Relaxed structures: Pd2AsTe

In Pd2AsTe, one As atom in 8 was replaced by Ge, Sn or Sb. All runs used one cell of 32 atoms, in which the atoms and the lattice relaxed.

Pd2AsTe (P21/c), relaxed in PBEsol:
{"group": "P2_1/c", "cell": {"a": 8.192, "b": 6.462, "c": 5.786, "beta": 97.17}, "sites": [["As", "4e", 0.1037, 0.5771, 0.8261], ["Pd", "4e", 0.1124, 0.1954, 0.01], ["Pd", "4e", 0.3173, 0.7125, 0.5721], ["Te", "4e", 0.37, 0.0828, 0.768]]}

Ge substituting for As in Pd2AsTe (P21/c), 1 in 8, relaxed in r2SCAN:
32
Lattice="-0.7536 6.5566 5.8356 -0.7448 -6.5623 5.8431 7.4668 -0.0085 5.8248" pbc="T T T"
Ge 0.642 0.491 1.883
Pd 0.544 -1.938 2.943
Te 2.416 -0.517 4.498
As 0.253 -3.791 4.785
As 0.236 2.774 4.805
Pd 4.91 -1.426 5.418
Pd 0.121 -1.345 5.884
Pd 0.141 5.266 5.925
Pd 1.795 1.409 6.247
Te 4.304 0.526 7.151
Te 2.039 -2.773 7.432
Te 2.06 3.789 7.424
As -0.127 0.497 7.71
Pd 4.501 -1.854 8.333
Pd 4.533 4.688 8.325
Pd 6.242 1.933 8.682
Pd -0.242 -1.947 8.833
Pd 1.391 -4.694 9.182
Pd 1.437 1.856 9.165
As 6.107 -0.514 9.761
Te 3.925 -3.802 10.06
Te 3.905 2.753 10.068
Te 1.689 -0.531 10.349
Pd 4.197 -1.423 11.256
Pd 5.863 -5.262 11.628
Pd 5.827 1.321 11.605
Pd 1.034 1.392 12.091
As 5.724 -2.797 12.713
As 5.711 3.786 12.725
Te 3.529 0.507 12.99
Pd 5.444 1.918 14.538
As 5.343 -0.521 15.644

Ge substituting for As in Pd2AsTe (P21/c), 1 in 8, relaxed in PBEsol:
32
Lattice="-0.7379 6.4557 5.7412 -0.7355 -6.4579 5.744 7.4401 -0.0027 5.7408" pbc="T T T"
Ge 0.616 0.485 1.886
Pd 0.569 -1.977 2.909
Te 2.448 -0.523 4.392
As 0.235 -3.725 4.742
As 0.225 2.733 4.763
Pd 4.904 -1.366 5.324
Pd 0.165 -1.257 5.788
Pd 0.186 5.22 5.822
Pd 1.79 1.355 6.159
Te 4.257 0.536 7.078
Te 2.078 -2.706 7.277
Te 2.1 3.751 7.268
As -0.137 0.492 7.622
Pd 4.514 -1.861 8.195
Pd 4.539 4.589 8.19
Pd 6.187 1.97 8.554
Pd -0.192 -1.969 8.684
Pd 1.393 -4.587 9.04
Pd 1.431 1.862 9.027
As 6.113 -0.495 9.576
Te 3.877 -3.756 9.948
Te 3.872 2.695 9.948
Te 1.732 -0.533 10.149
Pd 4.199 -1.362 11.069
Pd 5.809 -5.223 11.436
Pd 5.782 1.249 11.425
Pd 1.044 1.355 11.901
As 5.738 -2.746 12.478
As 5.726 3.732 12.485
Te 3.497 0.524 12.823
Pd 5.406 1.964 14.301
As 5.363 -0.503 15.358

Sn substituting for As in Pd2AsTe (P21/c), 1 in 8, relaxed in r2SCAN:
32
Lattice="-0.7403 6.6141 5.8448 -0.7359 -6.5891 5.8176 7.5365 0.0097 5.84" pbc="T T T"
Sn 0.683 0.509 1.844
Pd 0.521 -2.041 2.977
Te 2.453 -0.521 4.496
As 0.258 2.748 4.732
As 0.27 -3.833 4.824
Pd 4.944 -1.418 5.429
Pd 0.145 -1.366 5.862
Pd 0.17 5.146 5.858
Pd 1.827 1.414 6.243
Te 4.341 0.555 7.152
Te 2.085 3.804 7.427
Te 2.09 -2.71 7.484
As -0.105 0.506 7.672
Pd 4.6 -1.824 8.33
Pd 4.576 4.737 8.361
Pd 6.184 2.04 8.7
Pd -0.268 -1.915 8.792
Pd 1.418 1.877 9.144
Pd 1.553 -4.672 9.234
As 6.183 -0.498 9.781
Te 4.007 -3.755 10.051
Te 3.911 2.8 10.118
Te 1.701 -0.481 10.397
Pd 4.24 -1.37 11.258
Pd 5.82 -5.205 11.559
Pd 5.899 1.348 11.592
Pd 1.277 1.584 12.049
As 5.77 -2.752 12.723
As 5.786 3.823 12.728
Te 3.638 0.556 13.02
Pd 5.586 1.964 14.532
As 5.403 -0.496 15.671

Sn substituting for As in Pd2AsTe (P21/c), 1 in 8, relaxed in PBEsol:
32
Lattice="-0.7259 6.5074 5.7507 -0.7292 -6.4855 5.726 7.5092 0.013 5.7572" pbc="T T T"
Sn 0.656 0.515 1.842
Pd 0.546 -2.052 2.939
Te 2.479 -0.527 4.4
As 0.246 2.698 4.703
As 0.249 -3.768 4.778
Pd 4.942 -1.358 5.334
Pd 0.178 -1.282 5.781
Pd 0.214 5.113 5.75
Pd 1.821 1.362 6.163
Te 4.297 0.56 7.082
Te 2.132 -2.644 7.328
Te 2.117 3.766 7.283
As -0.117 0.493 7.596
Pd 4.612 -1.834 8.194
Pd 4.563 4.635 8.222
Pd 6.129 2.052 8.584
Pd -0.199 -1.961 8.655
Pd 1.425 1.874 9.009
Pd 1.545 -4.565 9.097
As 6.179 -0.482 9.611
Te 3.961 -3.709 9.938
Te 3.871 2.74 10.003
Te 1.746 -0.495 10.193
Pd 4.243 -1.317 11.08
Pd 5.772 -5.188 11.362
Pd 5.851 1.279 11.426
Pd 1.273 1.531 11.864
As 5.778 -2.718 12.5
As 5.801 3.769 12.491
Te 3.597 0.566 12.857
Pd 5.537 2.001 14.301
As 5.425 -0.495 15.374

Sb substituting for As in Pd2AsTe (P21/c), 1 in 8, relaxed in r2SCAN:
32
Lattice="-0.7249 6.642 5.8416 -0.7156 -6.6046 5.8012 7.558 0.0128 5.8564" pbc="T T T"
Sb 0.684 0.512 1.787
Pd 0.505 -2.031 2.979
Te 2.485 -0.536 4.515
As 0.292 2.754 4.721
As 0.294 -3.828 4.811
Pd 4.927 -1.452 5.447
Pd 0.208 5.104 5.835
Pd 0.18 -1.362 5.854
Pd 1.868 1.423 6.238
Te 4.358 0.552 7.147
Te 2.122 3.817 7.431
Te 2.124 -2.686 7.493
As -0.084 0.512 7.657
Pd 4.654 -1.819 8.347
Pd 4.614 4.765 8.39
Pd 6.233 2.047 8.706
Pd -0.279 -1.914 8.76
Pd 1.431 1.885 9.132
Pd 1.606 -4.723 9.178
As 6.21 -0.489 9.815
Te 4.015 -3.755 10.054
Te 3.95 2.794 10.117
Te 1.724 -0.457 10.408
Pd 4.235 -1.36 11.258
Pd 5.835 -5.149 11.564
Pd 5.94 1.373 11.604
Pd 1.35 1.64 12.038
As 5.798 -2.725 12.715
As 5.821 3.829 12.722
Te 3.69 0.574 13.031
Pd 5.649 1.987 14.532
As 5.443 -0.481 15.701

Sb substituting for As in Pd2AsTe (P21/c), 1 in 8, relaxed in PBEsol:
32
Lattice="-0.7054 6.5509 5.7353 -0.6995 -6.5113 5.6921 7.5369 0.0161 5.7686" pbc="T T T"
Sb 0.677 0.511 1.746
Pd 0.544 -2.043 2.922
Te 2.515 -0.546 4.39
As 0.286 2.693 4.67
As 0.286 -3.766 4.763
Pd 4.922 -1.4 5.349
Pd 0.265 5.052 5.722
Pd 0.225 -1.282 5.756
Pd 1.866 1.365 6.139
Te 4.32 0.556 7.073
Te 2.173 -2.596 7.332
Te 2.18 3.774 7.266
As -0.092 0.498 7.563
Pd 4.68 -1.827 8.203
Pd 4.621 4.674 8.248
Pd -0.228 -1.967 8.601
Pd 6.198 2.057 8.561
Pd 1.603 -4.624 9.007
Pd 1.438 1.89 8.973
As 6.226 -0.47 9.623
Te 3.966 -3.702 9.923
Te 3.914 2.735 9.987
Te 1.77 -0.455 10.196
Pd 4.25 -1.292 11.056
Pd 5.783 -5.122 11.353
Pd 5.9 1.306 11.414
Pd 1.396 1.629 11.83
As 5.815 -2.686 12.457
As 5.843 3.778 12.466
Te 3.67 0.591 12.858
Pd 5.62 2.033 14.286
As 5.482 -0.471 15.402
